Relaxed structures: LiH2N

Biaxial strain was applied to LiH2N in the (110) plane. Positive strain is tensile. The atoms and the rest of the lattice relaxed, so that the only stress is the imposed one.

LiH2N (I-4), relaxed in r2SCAN:
{"group": "I-4", "cell": {"a": 4.938, "c": 10.266}, "sites": [["H", "8g", 0.0829, 0.8318, 0.3747], ["H", "8g", 0.109, 0.2291, 0.1909], ["Li", "2a", 0, 0, 0], ["Li", "2d", 0, 0.5, 0.75], ["Li", "4f", 0, 0.5, 0.5067], ["N", "8g", 0.2311, 0.7552, 0.8841]]}

LiH2N (I-4), relaxed in r2SCAN+D4:
{"group": "I-4", "cell": {"a": 4.911, "c": 10.209}, "sites": [["H", "8g", 0.081, 0.168, 0.3743], ["H", "8g", 0.1079, 0.7701, 0.1915], ["Li", "2a", 0, 0, 0], ["Li", "2d", 0, 0.5, 0.75], ["Li", "4f", 0, 0.5, 0.5066], ["N", "8g", 0.232, 0.2447, 0.8837]]}

LiH2N (I-4), -1.5% biaxial strain in the (110) plane, relaxed in r2SCAN:
{"group": "C2", "cell": {"a": 6.873, "b": 10.119, "c": 4.921, "beta": 134.27}, "sites": [["H", "4c", 0.0823, 0.6239, 0.2495], ["H", "4c", 0.1121, 0.8073, 0.8893], ["H", "4c", 0.1657, 0.3734, 0.0851], ["H", "4c", 0.2388, 0.1937, 0.3488], ["Li", "2a", 0, 0.0031, 0], ["Li", "2b", 0, 0.0049, 0.5], ["Li", "2b", 0, 0.2497, 0.5], ["Li", "2b", 0, 0.4932, 0.5], ["N", "4c", 0.2332, 0.1171, 0.478], ["N", "4c", 0.2461, 0.8842, 0.0146]]}

LiH2N (I-4), -1.5% biaxial strain in the (110) plane, relaxed in PBEsol:
{"group": "C2", "cell": {"a": 6.834, "b": 10.084, "c": 4.892, "beta": 134.3}, "sites": [["H", "4c", 0.0736, 0.6271, 0.9071], ["H", "4c", 0.1075, 0.8048, 0.3477], ["H", "4c", 0.1683, 0.3758, 0.2427], ["H", "4c", 0.224, 0.1941, 0.1149], ["Li", "2a", 0, 0.9968, 0], ["Li", "2b", 0, 0.0078, 0.5], ["Li", "2b", 0, 0.2503, 0.5], ["Li", "2b", 0, 0.4942, 0.5], ["N", "4c", 0.234, 0.1164, 0.9876], ["N", "4c", 0.2452, 0.8823, 0.4813]]}

LiH2N (I-4), -3% biaxial strain in the (110) plane, relaxed in r2SCAN:
{"group": "C2", "cell": {"a": 6.769, "b": 9.964, "c": 4.908, "beta": 133.53}, "sites": [["H", "4c", 0.0819, 0.622, 0.2477], ["H", "4c", 0.1155, 0.8055, 0.8991], ["H", "4c", 0.1634, 0.3721, 0.085], ["H", "4c", 0.2495, 0.1966, 0.3611], ["Li", "2a", 0, 0.0065, 0], ["Li", "2b", 0, 0.0029, 0.5], ["Li", "2b", 0, 0.2496, 0.5], ["Li", "2b", 0, 0.4931, 0.5], ["N", "4c", 0.2355, 0.1182, 0.4805], ["N", "4c", 0.2475, 0.8845, 0.0157]]}

LiH2N (I-4), -3% biaxial strain in the (110) plane, relaxed in PBEsol:
{"group": "C2", "cell": {"a": 6.73, "b": 9.931, "c": 4.882, "beta": 133.57}, "sites": [["H", "4c", 0.0737, 0.622, 0.2404], ["H", "4c", 0.1124, 0.8042, 0.8955], ["H", "4c", 0.164, 0.3714, 0.0924], ["H", "4c", 0.2481, 0.6982, 0.6387], ["Li", "2a", 0, 0.0069, 0], ["Li", "2b", 0, 0.0038, 0.5], ["Li", "2b", 0, 0.2496, 0.5], ["Li", "2b", 0, 0.4921, 0.5], ["N", "4c", 0.2387, 0.1189, 0.4844], ["N", "4c", 0.2477, 0.884, 0.0135]]}

LiH2N (I-4), -4.5% biaxial strain in the (110) plane, relaxed in r2SCAN:
{"group": "C2", "cell": {"a": 6.664, "b": 9.81, "c": 4.896, "beta": 132.73}, "sites": [["H", "4c", 0.0826, 0.6196, 0.2459], ["H", "4c", 0.119, 0.8038, 0.9098], ["H", "4c", 0.1612, 0.3706, 0.0849], ["H", "4c", 0.2383, 0.6996, 0.6249], ["Li", "2a", 0, 0.0104, 0], ["Li", "2b", 0, 0.001, 0.5], ["Li", "2b", 0, 0.2498, 0.5], ["Li", "2b", 0, 0.4931, 0.5], ["N", "4c", 0.2379, 0.1194, 0.4833], ["N", "4c", 0.2487, 0.8849, 0.0167]]}

LiH2N (I-4), -4.5% biaxial strain in the (110) plane, relaxed in PBEsol:
{"group": "C2", "cell": {"a": 6.626, "b": 9.777, "c": 4.871, "beta": 132.78}, "sites": [["H", "4c", 0.0739, 0.6193, 0.2385], ["H", "4c", 0.1158, 0.8027, 0.9065], ["H", "4c", 0.1616, 0.3698, 0.0919], ["H", "4c", 0.2354, 0.7013, 0.624], ["Li", "2a", 0, 0.0111, 0], ["Li", "2b", 0, 0.0018, 0.5], ["Li", "2b", 0, 0.2498, 0.5], ["Li", "2b", 0, 0.4919, 0.5], ["N", "4c", 0.2412, 0.1202, 0.4875], ["N", "4c", 0.2489, 0.8845, 0.0145]]}

LiH2N (I-4), -4.5% biaxial strain in the (110) plane, relaxed in r2SCAN+D4:
{"group": "C2", "cell": {"a": 6.631, "b": 9.751, "c": 4.872, "beta": 132.73}, "sites": [["H", "4c", 0.0806, 0.6194, 0.2437], ["H", "4c", 0.118, 0.8033, 0.9089], ["H", "4c", 0.1614, 0.3701, 0.0868], ["H", "4c", 0.2366, 0.7004, 0.6235], ["Li", "2a", 0, 0.0109, 0], ["Li", "2b", 0, 0.0008, 0.5], ["Li", "2b", 0, 0.25, 0.5], ["Li", "2b", 0, 0.4931, 0.5], ["N", "4c", 0.2388, 0.1198, 0.4844], ["N", "4c", 0.2486, 0.8847, 0.0159]]}

LiH2N (I-4), -4.5% biaxial strain in the (110) plane, other dimensions held, relaxed in r2SCAN:
{"group": "C2", "cell": {"a": 6.664, "b": 9.81, "c": 4.825, "beta": 133.68}, "sites": [["H", "4c", 0.0723, 0.6224, 0.2407], ["H", "4c", 0.111, 0.8041, 0.8922], ["H", "4c", 0.1664, 0.3715, 0.0964], ["H", "4c", 0.2488, 0.6982, 0.6407], ["Li", "2a", 0, 0.0066, 0], ["Li", "2b", 0, 0.0034, 0.5], ["Li", "2b", 0, 0.2499, 0.5], ["Li", "2b", 0, 0.4927, 0.5], ["N", "4c", 0.2393, 0.1192, 0.4847], ["N", "4c", 0.2471, 0.8834, 0.0117]]}

LiH2N (I-4), -4.5% biaxial strain in the (110) plane, other dimensions held, relaxed in PBEsol:
{"group": "C2", "cell": {"a": 6.626, "b": 9.777, "c": 4.797, "beta": 133.68}, "sites": [["H", "4c", 0.0627, 0.6288, 0.8956], ["H", "4c", 0.1057, 0.8003, 0.3589], ["H", "4c", 0.1696, 0.3775, 0.2335], ["H", "4c", 0.2198, 0.1974, 0.1117], ["Li", "2a", 0, 0.9931, 0], ["Li", "2b", 0, 0.0085, 0.5], ["Li", "2b", 0, 0.2502, 0.5], ["Li", "2b", 0, 0.4957, 0.5], ["N", "4c", 0.2381, 0.1171, 0.9907], ["N", "4c", 0.2461, 0.8801, 0.4888]]}
